Computed properties of VMo3P4 (Pmm2)

This crystal was built from WMo3P4 (Pmm2; itself made from MoP by substitution) by replacing W by V.

VASP relaxed the cell in PBE, with PBE PAW potentials (P, V_sv, Mo_sv), a 500 eV cutoff, Gaussian smearing of 0.1 eV. A copy was also relaxed with the machine-learned potential PET-OMat-S.

Computing times, on virtual CPUs of a shared server
Method | k-points | One run
PBE (VASP) | 11×5×6 | 2.3 min on 1 CPU
PET-OMat-S | n/a | under 1 s on 1 CPU
One run is the wall time to compute the 8-atom cell from scratch, at fixed geometry with those k-points, plus any analysis of its bands, orbitals and charges, which differs between methods.

The density of states is a broadened average over interpolated bands, and can be 20% or more from the value at the Fermi level itself. The formation energy's elemental references include orthorhombic P.

The crystal is orthorhombic (Pmm2). Its primitive cell in JSON:
{"lattice_angstrom": [[3.2118, 0.0, 0.0], [0.0, 6.3743, 0.0], [0.0, 0.0, 5.5697]], "species": ["P", "P", "P", "P", "Mo", "Mo", "Mo", "V"], "fractional": [[0.5, 0.2482, 0.8291], [0.5, 0.7518, 0.8291], [0.0, 0.2444, 0.3377], [0.0, 0.7556, 0.3377], [0.0, 0.0, 0.999], [0.0, 0.5, 0.0015], [0.5, 0.5, 0.498], [0.5, 0.0, 0.5012]]}

Method | Formation energy (eV/atom) | Volume per atom (Å³) | Bulk modulus (GPa) | Density of states at E_F (states/eV per atom)
PBE | −0.722 | 14.25 | n/a | 0.55
PET-OMat-S | −0.716 | 14.19 | 199 | n/a

It has no band gap in PBE, and the states at the Fermi level are mainly Mo d and V d.

At 0 K, PET-OMat-S finds no imaginary vibration in a supercell of 16 atoms.